Relaxed structures: Zr2AgNi3In2

A uniaxial stress strained Zr2AgNi3In2 along [001]. Positive strain is tensile. The atoms and the rest of the lattice relaxed, so that the only stress is the imposed one.

Zr2AgNi3In2 (P-4m2), relaxed in SOGGA11 (VASP):
{"group": "P-4m2", "cell": {"a": 4.586, "c": 6.658}, "sites": [["Ag", "1d", 0, 0, 0.5], ["In", "2g", 0, 0.5, 0.7543], ["Ni", "1a", 0, 0, 0], ["Ni", "1b", 0.5, 0.5, 0], ["Ni", "1c", 0.5, 0.5, 0.5], ["Zr", "2g", 0, 0.5, 0.2297]]}

Zr2AgNi3In2 (P-4m2), relaxed in HSE06 (our DFT code):
{"group": "P-4m2", "cell": {"a": 4.493, "c": 6.492}, "sites": [["Ag", "1d", 0, 0, 0.5], ["In", "2g", 0, 0.5, 0.7556], ["Ni", "1a", 0, 0, 0], ["Ni", "1b", 0.5, 0.5, 0], ["Ni", "1c", 0.5, 0.5, 0.5], ["Zr", "2g", 0, 0.5, 0.2275]]}

Zr2AgNi3In2 (P-4m2), -3% uniaxial strain along [001], relaxed in r2SCAN (our DFT code):
{"group": "P-4m2", "cell": {"a": 4.545, "c": 6.315}, "sites": [["Ag", "1d", 0, 0, 0.5], ["In", "2g", 0, 0.5, 0.7532], ["Ni", "1a", 0, 0, 0], ["Ni", "1b", 0.5, 0.5, 0], ["Ni", "1c", 0.5, 0.5, 0.5], ["Zr", "2g", 0, 0.5, 0.2306]]}

Zr2AgNi3In2 (P-4m2), -3% uniaxial strain along [001], relaxed in PBEsol (our DFT code):
{"group": "P-4m2", "cell": {"a": 4.513, "c": 6.277}, "sites": [["Ag", "1d", 0, 0, 0.5], ["In", "2g", 0, 0.5, 0.7537], ["Ni", "1a", 0, 0, 0], ["Ni", "1b", 0.5, 0.5, 0], ["Ni", "1c", 0.5, 0.5, 0.5], ["Zr", "2g", 0, 0.5, 0.2312]]}

Zr2AgNi3In2 (P-4m2), -3% uniaxial strain along [001], relaxed in SOGGA11 (VASP):
{"group": "P-4m2", "cell": {"a": 4.646, "c": 6.458}, "sites": [["Ag", "1d", 0, 0, 0.5], ["In", "2g", 0, 0.5, 0.7521], ["Ni", "1a", 0, 0, 0], ["Ni", "1b", 0.5, 0.5, 0], ["Ni", "1c", 0.5, 0.5, 0.5], ["Zr", "2g", 0, 0.5, 0.2305]]}

Zr2AgNi3In2 (P-4m2), -3% uniaxial strain along [001], relaxed in HSE06 (our DFT code):
{"group": "P-4m2", "cell": {"a": 4.548, "c": 6.298}, "sites": [["Ag", "1d", 0, 0, 0.5], ["In", "2g", 0, 0.5, 0.7523], ["Ni", "1a", 0, 0, 0], ["Ni", "1b", 0.5, 0.5, 0], ["Ni", "1c", 0.5, 0.5, 0.5], ["Zr", "2g", 0, 0.5, 0.228]]}

Zr2AgNi3In2 (P-4m2), -1.5% uniaxial strain along [001], relaxed in r2SCAN (our DFT code):
{"group": "P-4m2", "cell": {"a": 4.516, "c": 6.412}, "sites": [["Ag", "1d", 0, 0, 0.5], ["In", "2g", 0, 0.5, 0.7545], ["Ni", "1a", 0, 0, 0], ["Ni", "1b", 0.5, 0.5, 0], ["Ni", "1c", 0.5, 0.5, 0.5], ["Zr", "2g", 0, 0.5, 0.2302]]}

Zr2AgNi3In2 (P-4m2), -1.5% uniaxial strain along [001], relaxed in PBEsol (our DFT code):
{"group": "P-4m2", "cell": {"a": 4.484, "c": 6.374}, "sites": [["Ag", "1d", 0, 0, 0.5], ["In", "2g", 0, 0.5, 0.7549], ["Ni", "1a", 0, 0, 0], ["Ni", "1b", 0.5, 0.5, 0], ["Ni", "1c", 0.5, 0.5, 0.5], ["Zr", "2g", 0, 0.5, 0.2308]]}

Zr2AgNi3In2 (P-4m2), -1.5% uniaxial strain along [001], relaxed in SOGGA11 (VASP):
{"group": "P-4m2", "cell": {"a": 4.616, "c": 6.558}, "sites": [["Ag", "1d", 0, 0, 0.5], ["In", "2g", 0, 0.5, 0.7532], ["Ni", "1a", 0, 0, 0], ["Ni", "1b", 0.5, 0.5, 0], ["Ni", "1c", 0.5, 0.5, 0.5], ["Zr", "2g", 0, 0.5, 0.23]]}

Zr2AgNi3In2 (P-4m2), -1.5% uniaxial strain along [001], relaxed in HSE06 (our DFT code):
{"group": "P-4m2", "cell": {"a": 4.52, "c": 6.395}, "sites": [["Ag", "1d", 0, 0, 0.5], ["In", "2g", 0, 0.5, 0.7539], ["Ni", "1a", 0, 0, 0], ["Ni", "1b", 0.5, 0.5, 0], ["Ni", "1c", 0.5, 0.5, 0.5], ["Zr", "2g", 0, 0.5, 0.2277]]}

Zr2AgNi3In2 (P-4m2), +1.5% uniaxial strain along [001], relaxed in r2SCAN (our DFT code):
{"group": "P-4m2", "cell": {"a": 4.46, "c": 6.608}, "sites": [["Ag", "1d", 0, 0, 0.5], ["In", "2g", 0, 0.5, 0.7572], ["Ni", "1a", 0, 0, 0], ["Ni", "1b", 0.5, 0.5, 0], ["Ni", "1c", 0.5, 0.5, 0.5], ["Zr", "2g", 0, 0.5, 0.2297]]}

Zr2AgNi3In2 (P-4m2), +1.5% uniaxial strain along [001], relaxed in PBEsol (our DFT code):
{"group": "P-4m2", "cell": {"a": 4.427, "c": 6.568}, "sites": [["Ag", "1d", 0, 0, 0.5], ["In", "2g", 0, 0.5, 0.7574], ["Ni", "1a", 0, 0, 0], ["Ni", "1b", 0.5, 0.5, 0], ["Ni", "1c", 0.5, 0.5, 0.5], ["Zr", "2g", 0, 0.5, 0.2303]]}

Zr2AgNi3In2 (P-4m2), +1.5% uniaxial strain along [001], relaxed in SOGGA11 (VASP):
{"group": "P-4m2", "cell": {"a": 4.557, "c": 6.758}, "sites": [["Ag", "1d", 0, 0, 0.5], ["In", "2g", 0, 0.5, 0.7554], ["Ni", "1a", 0, 0, 0], ["Ni", "1b", 0.5, 0.5, 0], ["Ni", "1c", 0.5, 0.5, 0.5], ["Zr", "2g", 0, 0.5, 0.2294]]}

Zr2AgNi3In2 (P-4m2), +1.5% uniaxial strain along [001], relaxed in HSE06 (our DFT code):
{"group": "P-4m2", "cell": {"a": 4.467, "c": 6.59}, "sites": [["Ag", "1d", 0, 0, 0.5], ["In", "2g", 0, 0.5, 0.7572], ["Ni", "1a", 0, 0, 0], ["Ni", "1b", 0.5, 0.5, 0], ["Ni", "1c", 0.5, 0.5, 0.5], ["Zr", "2g", 0, 0.5, 0.2275]]}

Zr2AgNi3In2 (P-4m2), +3% uniaxial strain along [001], relaxed in r2SCAN (our DFT code):
{"group": "P-4m2", "cell": {"a": 4.433, "c": 6.705}, "sites": [["Ag", "1d", 0, 0, 0.5], ["In", "2g", 0, 0.5, 0.7584], ["Ni", "1a", 0, 0, 0], ["Ni", "1b", 0.5, 0.5, 0], ["Ni", "1c", 0.5, 0.5, 0.5], ["Zr", "2g", 0, 0.5, 0.2295]]}

Zr2AgNi3In2 (P-4m2), +3% uniaxial strain along [001], relaxed in PBEsol (our DFT code):
{"group": "P-4m2", "cell": {"a": 4.401, "c": 6.665}, "sites": [["Ag", "1d", 0, 0, 0.5], ["In", "2g", 0, 0.5, 0.7585], ["Ni", "1a", 0, 0, 0], ["Ni", "1b", 0.5, 0.5, 0], ["Ni", "1c", 0.5, 0.5, 0.5], ["Zr", "2g", 0, 0.5, 0.23]]}

Zr2AgNi3In2 (P-4m2), +3% uniaxial strain along [001], relaxed in SOGGA11 (VASP):
{"group": "P-4m2", "cell": {"a": 4.531, "c": 6.858}, "sites": [["Ag", "1d", 0, 0, 0.5], ["In", "2g", 0, 0.5, 0.7565], ["Ni", "1a", 0, 0, 0], ["Ni", "1b", 0.5, 0.5, 0], ["Ni", "1c", 0.5, 0.5, 0.5], ["Zr", "2g", 0, 0.5, 0.2291]]}

Zr2AgNi3In2 (P-4m2), +3% uniaxial strain along [001], relaxed in HSE06 (our DFT code):
{"group": "P-4m2", "cell": {"a": 4.44, "c": 6.687}, "sites": [["Ag", "1d", 0, 0, 0.5], ["In", "2g", 0, 0.5, 0.7589], ["Ni", "1a", 0, 0, 0], ["Ni", "1b", 0.5, 0.5, 0], ["Ni", "1c", 0.5, 0.5, 0.5], ["Zr", "2g", 0, 0.5, 0.2275]]}

Zr2AgNi3In2 (P-4m2), +3% uniaxial strain along [001], other dimensions held, relaxed in r2SCAN (our DFT code):
{"group": "P-4m2", "cell": {"a": 4.487, "c": 6.705}, "sites": [["Ag", "1d", 0, 0, 0.5], ["In", "2g", 0, 0.5, 0.7577], ["Ni", "1a", 0, 0, 0], ["Ni", "1b", 0.5, 0.5, 0], ["Ni", "1c", 0.5, 0.5, 0.5], ["Zr", "2g", 0, 0.5, 0.2288]]}

Zr2AgNi3In2 (P-4m2), +3% uniaxial strain along [001], other dimensions held, relaxed in PBEsol (our DFT code):
{"group": "P-4m2", "cell": {"a": 4.455, "c": 6.665}, "sites": [["Ag", "1d", 0, 0, 0.5], ["In", "2g", 0, 0.5, 0.7579], ["Ni", "1a", 0, 0, 0], ["Ni", "1b", 0.5, 0.5, 0], ["Ni", "1c", 0.5, 0.5, 0.5], ["Zr", "2g", 0, 0.5, 0.2294]]}

Zr2AgNi3In2 (P-4m2), +3% uniaxial strain along [001], other dimensions held, relaxed in SOGGA11 (VASP):
{"group": "P-4m2", "cell": {"a": 4.586, "c": 6.858}, "sites": [["Ag", "1d", 0, 0, 0.5], ["In", "2g", 0, 0.5, 0.7557], ["Ni", "1a", 0, 0, 0], ["Ni", "1b", 0.5, 0.5, 0], ["Ni", "1c", 0.5, 0.5, 0.5], ["Zr", "2g", 0, 0.5, 0.2282]]}

Zr2AgNi3In2 (P-4m2), +3% uniaxial strain along [001], other dimensions held, relaxed in HSE06 (our DFT code):
{"group": "P-4m2", "cell": {"a": 4.493, "c": 6.687}, "sites": [["Ag", "1d", 0, 0, 0.5], ["In", "2g", 0, 0.5, 0.7581], ["Ni", "1a", 0, 0, 0], ["Ni", "1b", 0.5, 0.5, 0], ["Ni", "1c", 0.5, 0.5, 0.5], ["Zr", "2g", 0, 0.5, 0.2265]]}
